Relaxed structures: Ba2Ga7Sn

In Ba2Ga7Sn, every Ga atom was replaced by Al or In. Each began in the structure of Ba2Ga7Sn, and the atoms and the lattice relaxed within its symmetry.

Ba2Ga7Sn (P-4m2), relaxed in PBEsol (GPAW):
{"group": "P-4m2", "cell": {"a": 4.647, "c": 10.719}, "sites": [["Ba", "2g", 0, 0.5, 0.2425], ["Ga", "1a", 0, 0, 0], ["Ga", "1b", 0.5, 0.5, 0], ["Ga", "1c", 0.5, 0.5, 0.5], ["Ga", "2g", 0, 0.5, 0.6376], ["Ga", "2g", 0, 0.5, 0.8771], ["Sn", "1d", 0, 0, 0.5]]}

Ba2Ga7Sn (P-4m2), relaxed in optPBE-vdW (VASP):
{"group": "P-4m2", "cell": {"a": 4.765, "c": 10.882}, "sites": [["Ba", "2g", 0, 0.5, 0.2423], ["Ga", "1a", 0, 0, 0], ["Ga", "1b", 0.5, 0.5, 0], ["Ga", "1c", 0.5, 0.5, 0.5], ["Ga", "2g", 0, 0.5, 0.6377], ["Ga", "2g", 0, 0.5, 0.8779], ["Sn", "1d", 0, 0, 0.5]]}

Ba2Al7Sn (P-4m2), relaxed in PBEsol (GPAW):
{"group": "P-4m2", "cell": {"a": 4.646, "c": 11.116}, "sites": [["Al", "1a", 0, 0, 0], ["Al", "1b", 0.5, 0.5, 0], ["Al", "1c", 0.5, 0.5, 0.5], ["Al", "2g", 0, 0.5, 0.6353], ["Al", "2g", 0, 0.5, 0.8735], ["Ba", "2g", 0, 0.5, 0.2457], ["Sn", "1d", 0, 0, 0.5]]}

Ba2Al7Sn (P-4m2), relaxed in optPBE-vdW (VASP):
{"group": "P-4m2", "cell": {"a": 4.731, "c": 11.191}, "sites": [["Al", "1a", 0, 0, 0], ["Al", "1b", 0.5, 0.5, 0], ["Al", "1c", 0.5, 0.5, 0.5], ["Al", "2g", 0, 0.5, 0.635], ["Al", "2g", 0, 0.5, 0.8743], ["Ba", "2g", 0, 0.5, 0.2452], ["Sn", "1d", 0, 0, 0.5]]}

Ba2In7Sn (P-4m2), relaxed in PBEsol (GPAW):
{"group": "P-4m2", "cell": {"a": 5.013, "c": 11.702}, "sites": [["Ba", "2g", 0, 0.5, 0.2491], ["In", "1a", 0, 0, 0], ["In", "1b", 0.5, 0.5, 0], ["In", "1c", 0.5, 0.5, 0.5], ["In", "2g", 0, 0.5, 0.6316], ["In", "2g", 0, 0.5, 0.8699], ["Sn", "1d", 0, 0, 0.5]]}

Ba2In7Sn (P-4m2), relaxed in optPBE-vdW (VASP):
{"group": "P-4m2", "cell": {"a": 5.166, "c": 11.986}, "sites": [["Ba", "2g", 0, 0.5, 0.2504], ["In", "1a", 0, 0, 0], ["In", "1b", 0.5, 0.5, 0], ["In", "1c", 0.5, 0.5, 0.5], ["In", "2g", 0, 0.5, 0.631], ["In", "2g", 0, 0.5, 0.8699], ["Sn", "1d", 0, 0, 0.5]]}

Ba2Al7Sn (P-4m2), held on the lattice of Ba2Ga7Sn, relaxed in r2SCAN (VASP):
{"group": "P-4m2", "cell": {"a": 4.677, "c": 10.774}, "sites": [["Al", "1a", 0, 0, 0], ["Al", "1b", 0.5, 0.5, 0], ["Al", "1c", 0.5, 0.5, 0.5], ["Al", "2g", 0, 0.5, 0.6337], ["Al", "2g", 0, 0.5, 0.8745], ["Ba", "2g", 0, 0.5, 0.2457], ["Sn", "1d", 0, 0, 0.5]]}

Ba2Al7Sn (P-4m2), held on the lattice of Ba2Ga7Sn, relaxed in PBEsol (GPAW):
{"group": "P-4m2", "cell": {"a": 4.647, "c": 10.719}, "sites": [["Al", "1a", 0, 0, 0], ["Al", "1b", 0.5, 0.5, 0], ["Al", "1c", 0.5, 0.5, 0.5], ["Al", "2g", 0, 0.5, 0.6344], ["Al", "2g", 0, 0.5, 0.8744], ["Ba", "2g", 0, 0.5, 0.2459], ["Sn", "1d", 0, 0, 0.5]]}

Ba2Al7Sn (P-4m2), held on the lattice of Ba2Ga7Sn, relaxed in optPBE-vdW (VASP):
{"group": "P-4m2", "cell": {"a": 4.765, "c": 10.882}, "sites": [["Al", "1a", 0, 0, 0], ["Al", "1b", 0.5, 0.5, 0], ["Al", "1c", 0.5, 0.5, 0.5], ["Al", "2g", 0, 0.5, 0.6341], ["Al", "2g", 0, 0.5, 0.8751], ["Ba", "2g", 0, 0.5, 0.2454], ["Sn", "1d", 0, 0, 0.5]]}
